Relaxed structures: MgCu2O4

One point defect at a time was put into MgCu2O4: Mg vacancy; F interstitial; H interstitial. The perfect cell has 28 atoms. Its lattice was held, and the atoms relaxed.

A neutral Mg vacancy in MgCu2O4 (I41/amd), 28-atom cell, spin-polarized, relaxed in r2SCAN:
{"group": "C222", "cell": {"a": 7.649, "b": 10.755, "c": 7.649}, "sites": [["Cu", "8l", 0.1251, 0.369, 0.126], ["Cu", "8l", 0.1253, 0.1289, 0.3753], ["Mg", "2c", 0, 0.5, 0.5], ["Mg", "4k", 0.25, 0.25, 0.7547], ["O", "8l", 0.1128, 0.3741, 0.8875], ["O", "8l", 0.113, 0.1284, 0.6128], ["O", "8l", 0.1366, 0.3766, 0.3648], ["O", "8l", 0.1408, 0.1433, 0.1414]]}

A neutral Mg vacancy in MgCu2O4 (I41/amd), 28-atom cell, spin-polarized, relaxed in PBEsol:
{"group": "C222", "cell": {"a": 7.638, "b": 10.872, "c": 7.638}, "sites": [["Cu", "8l", 0.125, 0.3693, 0.1262], ["Cu", "8l", 0.1255, 0.1293, 0.3755], ["Mg", "2c", 0, 0.5, 0.5], ["Mg", "4k", 0.25, 0.25, 0.7553], ["O", "8l", 0.113, 0.3746, 0.8872], ["O", "8l", 0.1132, 0.1288, 0.6131], ["O", "8l", 0.136, 0.3759, 0.3653], ["O", "8l", 0.1409, 0.142, 0.1419]]}

A neutral F interstitial in MgCu2O4 (I41/amd), 28-atom cell, spin-polarized, relaxed in r2SCAN:
29
Lattice="2.7045 2.7045 -5.3775 2.7045 2.7045 5.3775 5.4089 -5.4089 0" pbc="T T T"
Cu 5.53 -1.347 -3.952
O 6.76 0.023 -3.99
O 4.539 -0.019 -3.323
O 8.06 -1.494 -1.377
O 2.663 1.475 -1.365
O 5.395 1.522 -1.394
Cu 4.012 2.712 -1.441
Cu 4.02 -2.679 -1.299
Cu 6.718 -2.725 -1.284
O 5.394 -1.49 -1.255
O 5.358 -3.94 -1.211
Mg 5.431 0.074 -0.049
Mg 5.499 5.199 -0.036
F 5.821 3.337 0.62
O 9.335 -0.031 1.177
O 3.925 0.066 1.208
Cu 8.04 -1.311 1.311
O 6.896 0.111 1.303
O 6.809 -2.651 1.361
O 1.512 -0.024 1.368
Cu 2.625 1.376 1.365
O 3.76 2.721 1.405
Cu 2.815 -1.323 1.472
Mg 5.328 2.796 2.577
Mg 5.464 -2.671 2.775
O 2.629 1.268 3.701
Cu 4.019 0.057 3.907
O 5.375 1.266 3.9
O 5.356 -1.172 4.063

A neutral F interstitial in MgCu2O4 (I41/amd), 28-atom cell, spin-polarized, relaxed in PBEsol:
29
Lattice="2.7006 2.7006 -5.4359 2.7006 2.7006 5.4359 5.4012 -5.4012 0" pbc="T T T"
Cu 5.527 -1.353 -3.972
O 6.763 0.012 -4.044
Cu 5.511 1.357 -3.944
O 4.563 -0.031 -3.324
Mg 8.14 0.043 -2.621
Cu 4.015 2.712 -1.469
O 8.056 -1.487 -1.378
O 2.672 1.471 -1.367
O 5.401 1.528 -1.425
Cu 4.019 -2.667 -1.304
Cu 6.718 -2.723 -1.282
O 5.354 -3.933 -1.221
O 5.399 -1.49 -1.242
Mg 5.489 5.193 -0.053
Mg 5.421 0.095 -0.046
F 5.735 3.357 0.591
O 9.312 -0.044 1.164
O 3.91 0.06 1.214
Cu 8.02 -1.314 1.326
O 6.879 0.105 1.327
O 6.789 -2.658 1.392
O 1.495 -0.048 1.388
Cu 2.608 1.356 1.408
O 3.74 2.705 1.446
Mg 5.357 2.821 2.565
O 2.632 1.272 3.691
Cu 4.023 0.07 3.937
O 5.378 1.277 3.918
O 5.35 -1.161 4.118

A neutral H interstitial in MgCu2O4 (I41/amd), 28-atom cell, spin-polarized, relaxed in r2SCAN:
29
Lattice="2.7045 2.7045 -5.3775 2.7045 2.7045 5.3775 5.4089 -5.4089 0" pbc="T T T"
O 6.59 0.034 -3.983
O 4.032 0.041 -3.884
Mg 2.527 0.051 -2.523
O 5.439 -3.89 -1.361
Cu 6.774 -2.641 -1.352
O 5.399 -1.439 -1.373
O 8.136 -1.421 -1.377
O 2.718 1.549 -1.31
O 5.413 1.515 -1.269
Cu 4.075 2.76 -1.328
O 5.453 3.96 -1.235
Mg 5.376 -5.303 0.006
Mg 5.384 -0.022 -0.008
H 6.163 2.755 0.705
O 6.881 -2.663 1.334
Cu 2.685 -1.28 1.347
Cu 8.109 -1.319 1.321
O 6.86 0.001 1.287
O 9.337 0.032 1.322
O 1.456 0.089 1.291
O 3.942 0.062 1.336
Cu 2.705 1.408 1.313
Cu 8.086 1.364 1.358
O 3.946 2.75 1.381
Mg 5.404 -2.688 2.638
Cu 4.077 0.011 3.949
O 5.427 -1.211 3.96
Cu 6.775 0.019 3.997
O 5.417 1.233 4.045

A neutral H interstitial in MgCu2O4 (I41/amd), 28-atom cell, spin-polarized, relaxed in PBEsol:
29
Lattice="2.7006 2.7006 -5.4359 2.7006 2.7006 5.4359 5.4012 -5.4012 0" pbc="T T T"
O 6.583 0.039 -4.037
O 4.023 0.049 -3.931
Mg 2.504 0.054 -2.542
O 5.441 -3.895 -1.398
Cu 6.771 -2.637 -1.368
O 5.4 -1.427 -1.415
O 8.129 -1.412 -1.375
O 2.718 1.538 -1.304
O 5.411 1.501 -1.282
Cu 4.076 2.754 -1.327
O 5.453 3.96 -1.237
Mg 5.362 -5.284 -0.003
Mg 5.372 -0.035 -0.019
H 6.168 2.766 0.68
O 6.862 -2.661 1.347
Cu 8.094 -1.314 1.335
O 6.846 0.017 1.304
O 1.452 0.07 1.311
O 9.315 0.054 1.338
Cu 2.699 1.4 1.326
Cu 2.669 -1.291 1.36
O 3.925 0.034 1.353
Cu 8.062 1.377 1.368
O 3.944 2.744 1.389
Mg 5.396 -2.686 2.684
O 5.426 -1.217 4.019
Cu 4.076 0.008 4.008
Cu 6.774 0.019 4.029
O 5.415 1.237 4.101
